Relaxed structures: CdS

The amount of Ti in CdS was varied, by putting it in place of one Cd atom in cells of 36, 16 and 8 atoms. In each cell the atoms and the lattice relaxed.

CdS (P63mc), relaxed in PBEsol+U (Quantum ESPRESSO):
{"group": "P6_3mc", "cell": {"a": 4.131, "c": 6.721}, "sites": [["Cd", "2b", "1/3", "2/3", 0.9992], ["S", "2b", "1/3", "2/3", 0.3758]]}

CdS (P63mc), relaxed in TM (VASP):
{"group": "P6_3mc", "cell": {"a": 4.156, "c": 6.739}, "sites": [["Cd", "2b", "1/3", "2/3", 0.9988], ["S", "2b", "1/3", "2/3", 0.3762]]}

Ti substituting for Cd in CdS (P63mc), 5.56% Ti, spin-polarized, relaxed in r2SCAN (our DFT code) (doubtful: the k-mesh, or the interpolation on it, may be too coarse):
{"group": "R3m", "cell": {"a": 12.481, "c": 20.285}, "sites": [["Cd", "3a", 0, 0, 0.1111], ["Cd", "3a", 0, 0, 0.7774], ["Cd", "9b", 0.1106, 0.2211, 0.279], ["Cd", "9b", 0.111, 0.2221, 0.9446], ["Cd", "9b", 0.1111, 0.2221, 0.6106], ["Cd", "18c", 0.0002, 0.3339, 0.778], ["S", "3a", 0, 0, 0.3249], ["S", "3a", 0, 0, 0.6519], ["S", "3a", 0, 0, 0.9858], ["S", "9b", 0.1075, 0.215, 0.4839], ["S", "9b", 0.1109, 0.2218, 0.1534], ["S", "9b", 0.1111, 0.2222, 0.8189], ["S", "18c", 0, 0.3337, 0.3189], ["Ti", "3a", 0, 0, 0.4461]]}

Ti substituting for Cd in CdS (P63mc), 5.56% Ti, spin-polarized, relaxed in PBEsol (our DFT code) (doubtful: the k-mesh, or the interpolation on it, may be too coarse):
{"group": "R3m", "cell": {"a": 12.355, "c": 20.111}, "sites": [["Cd", "3a", 0, 0, 0.1107], ["Cd", "3a", 0, 0, 0.4443], ["Cd", "9b", 0.1103, 0.2206, 0.6126], ["Cd", "9b", 0.111, 0.222, 0.9437], ["Cd", "9b", 0.1111, 0.2221, 0.2778], ["Cd", "18c", 0.0001, 0.334, 0.1112], ["S", "3a", 0, 0, 0.319], ["S", "3a", 0, 0, 0.6599], ["S", "3a", 0, 0, 0.9853], ["S", "9b", 0.1066, 0.2133, 0.8169], ["S", "9b", 0.1108, 0.2216, 0.487], ["S", "9b", 0.111, 0.5555, 0.8189], ["S", "18c", 0.0001, 0.3337, 0.6522], ["Ti", "3a", 0, 0, 0.7799]]}

Ti substituting for Cd in CdS (P63mc), 12.5% Ti, spin-polarized, relaxed in r2SCAN (our DFT code):
16
Lattice="-2.076 -3.5978 -6.7407 2.0778 3.5967 -6.7407 8.3059 0.0009 -0.0011" pbc="T T T"
S 6.226 -1.196 -11.033
S 2.081 -1.197 -10.94
Cd 2.079 1.198 -10.098
Cd 6.229 1.183 -10.113
S 4.159 -2.451 -7.556
S -0.004 -2.396 -7.586
S 6.279 1.221 -7.556
S 2.029 1.226 -7.541
Cd 2.082 -1.201 -6.751
Cd 4.158 2.395 -6.751
Ti 8.304 2.4 -6.776
Cd 6.226 -1.196 -6.74
S 2.077 -1.203 -4.199
S 6.229 -1.198 -4.195
Cd 2.064 1.207 -3.392
Cd 6.243 1.209 -3.373

Ti substituting for Cd in CdS (P63mc), 12.5% Ti, spin-polarized, relaxed in PBEsol (our DFT code):
16
Lattice="-2.0542 -3.5602 -6.6993 2.0562 3.5591 -6.6993 8.2161 0.0026 -0.0012" pbc="T T T"
S 6.155 -1.181 -11.024
S 2.064 -1.177 -10.867
Cd 6.167 1.173 -10.052
Cd 2.05 1.189 -10.014
S -0.005 -2.37 -7.566
S 4.117 -2.461 -7.502
S 1.973 1.234 -7.468
S 6.245 1.225 -7.502
Cd 2.049 -1.198 -6.696
Cd 6.169 -1.189 -6.69
Cd 4.117 2.384 -6.696
Ti 8.209 2.38 -6.739
S 2.05 -1.199 -4.167
S 6.163 -1.185 -4.174
Cd 2.043 1.193 -3.39
Cd 6.177 1.192 -3.353

Ti substituting for Cd in CdS (P63mc), 25% Ti, spin-polarized, relaxed in r2SCAN (our DFT code):
8
Lattice="4.1401 0 0 -2.07 3.5854 0 0 0 13.4033" pbc="T T T"
Cd 0 2.39 0.001
S 0 2.39 2.553
Cd 2.07 1.195 3.408
S 2.07 1.195 5.97
Ti 0 2.39 6.652
S 0 2.39 9.125
Cd 2.07 1.195 10.003
S 2.07 1.195 12.55

Ti substituting for Cd in CdS (P63mc), 25% Ti, spin-polarized, relaxed in PBEsol (our DFT code):
8
Lattice="4.0797 0 0 -2.0399 3.5332 0 0 0 13.2001" pbc="T T T"
Cd 0 2.355 0.006
S 0 2.355 2.543
Cd 2.04 1.178 3.399
S 2.04 1.178 5.948
Ti 0 2.355 6.509
S 0 2.355 8.931
Cd 2.04 1.178 9.821
S 2.04 1.178 12.344

Ti substituting for Cd in CdS (P63mc), 25% Ti, spin-polarized, relaxed in TM (VASP):
8
Lattice="4.127 0 0 -2.0635 3.5741 0 0 0 13.2308" pbc="T T T"
S 0 2.383 2.551
Cd 2.063 1.191 3.399
S 2.063 1.191 5.964
Ti 0 2.383 6.52
S 0 2.383 8.971
Cd 2.063 1.191 9.836
S 2.063 1.191 12.378
Cd 0 2.383 13.227
